Relaxed structures: Pt5Cu

In Pt5Cu, a fraction x of the Cu atoms was replaced by Ag. Every composition used one cell of 12 atoms with 2 of these sites, and the atoms and the lattice relaxed.

Pt5Cu (Pm), relaxed in r2SCAN (VASP):
{"group": "Pm", "cell": {"a": 2.727, "b": 4.616, "c": 7.22, "beta": 100.81}, "sites": [["Cu", "1b", 0.5558, 0.5, 0.1129], ["Pt", "1a", 0.0021, 0, 0.0037], ["Pt", "1a", 0.335, 0, 0.6688], ["Pt", "1a", 0.6672, 0, 0.3337], ["Pt", "1b", 0.2165, 0.5, 0.4338], ["Pt", "1b", 0.8957, 0.5, 0.7916]]}

Pt5Cu (Pm), relaxed in PBEsol (VASP):
{"group": "Pm", "cell": {"a": 2.713, "b": 4.568, "c": 7.184, "beta": 100.84}, "sites": [["Cu", "1b", 0.5559, 0.5, 0.1127], ["Pt", "1a", 0.0021, 0, 0.0042], ["Pt", "1a", 0.335, 0, 0.6691], ["Pt", "1a", 0.6668, 0, 0.3335], ["Pt", "1b", 0.2173, 0.5, 0.4352], ["Pt", "1b", 0.8952, 0.5, 0.7899]]}

Pt10CuAg (Cm), relaxed in PBEsol (VASP):
{"group": "Cm", "cell": {"a": 5.43, "b": 9.233, "c": 7.273, "beta": 100.82}, "sites": [["Ag", "2a", 0.47, 0.5, 0.8823], ["Cu", "2a", 0.4707, 0, 0.8846], ["Pt", "2a", 0.1366, 0.5, 0.5526], ["Pt", "2a", 0.1391, 0, 0.5523], ["Pt", "2a", 0.2999, 0.5, 0.2135], ["Pt", "2a", 0.3067, 0, 0.2129], ["Pt", "4b", 0.0841, 0.2493, 0.3348], ["Pt", "4b", 0.2505, 0.25, 0.0017], ["Pt", "4b", 0.4177, 0.2445, 0.6699]]}

Pt5Ag (Pm), relaxed in r2SCAN (VASP):
{"group": "Pm", "cell": {"a": 2.741, "b": 4.713, "c": 7.393, "beta": 100.58}, "sites": [["Ag", "1b", 0.5577, 0.5, 0.1182], ["Pt", "1a", 0.3332, 0, 0.6642], ["Pt", "1a", 0.6675, 0, 0.332], ["Pt", "1a", 0.997, 0, 0.9939], ["Pt", "1b", 0.2264, 0.5, 0.4538], ["Pt", "1b", 0.8906, 0.5, 0.7826]]}

Pt5Ag (Pm), relaxed in PBEsol (VASP):
{"group": "Pm", "cell": {"a": 2.727, "b": 4.658, "c": 7.34, "beta": 100.64}, "sites": [["Ag", "1b", 0.557, 0.5, 0.1158], ["Pt", "1a", 0.3342, 0, 0.667], ["Pt", "1a", 0.668, 0, 0.3341], ["Pt", "1a", 0.9982, 0, 0.9966], ["Pt", "1b", 0.2252, 0.5, 0.4509], ["Pt", "1b", 0.8897, 0.5, 0.7802]]}
